NiSc2S4 (Fd-3m)

NiSc2S4 was derived from FeRh2S4 (Fd-3m) by replacing Fe by Ni, then replacing Rh by Sc.

Method
The geometry is from PBEsol (VASP, 500 eV cutoff) under symmetry constraints. Values from the machine-learned potential PET-OMat-S follow a separate relaxation.

Computing times, on virtual CPUs of a shared Intel Xeon server
Method | k-points | One run
PBEsol (VASP) | 6×6×6 | not given
PET-OMat-S | n/a | under 1 s on 1 CPU
PBEsol+DMFT (w2dynamics) | 6×6×6 | 7.4 min on 8 CPUs
One run is the wall time to compute the 14-atom cell from scratch, at fixed geometry with those k-points, plus any analysis of its bands, orbitals and charges, which differs between methods. DMFT's k-points and times are for primitive cells, which can have fewer atoms, and one run covers its bands and all the iterations of its loop.

The formation energy's elemental references include the S8 molecule. Bulk NiSc2S4 was computed with parallel spins. At its relaxed geometry under PBEsol, one antiparallel start ends about 35 meV per magnetic atom lower, so the moment, gap and stability given are not the ground state's.

Structure
The crystal is cubic (Fd-3m). Its primitive cell in POSCAR format:
NiSc2S4
1.0
0 5.1105 5.1105
5.1105 0 5.1105
5.1105 5.1105 0
S Ni Sc
8 2 4
Direct
0.8755 0.8755 0.8755
0.3745 0.3745 0.3745
0.8766 0.3745 0.3745
0.3734 0.8755 0.8755
0.8755 0.8755 0.3734
0.3745 0.3745 0.8766
0.3745 0.8766 0.3745
0.8755 0.3734 0.8755
0.75 0.75 0.75
0.5 0.5 0.5
0.125 0.125 0.125
0.625 0.125 0.125
0.125 0.125 0.625
0.125 0.625 0.125

Properties
Property | Method and value
Formation energy (eV/atom) | PBEsol gives −1.378, PET-OMat-S gives −1.353
Spin moment per atom (μB) | PBEsol gives 0.23
Volume per atom (Å³) | PBEsol gives 19.07, PET-OMat-S gives 20.11
Bulk modulus (GPa) | PET-OMat-S gives 66

It has no band gap in PBEsol, and the states at the Fermi level are mainly Ni d and S p. Dynamical mean-field theory (PBEsol+DMFT in w2dynamics; U = 8.5 eV and J = 0.93 eV on Ni d; a static U of 3 eV on S p) describes the paramagnet at 600 K. Such results depend on U and J, and some true Mott insulators stay metals. The paramagnet is a metal whose quasiparticles are damped, so its mass enhancement is rough. It has a mass enhancement of 2.2 and unscreened d moments of up to 0.9 μB.

Stability
At 0 K, PET-OMat-S finds no imaginary vibration at the zone centre.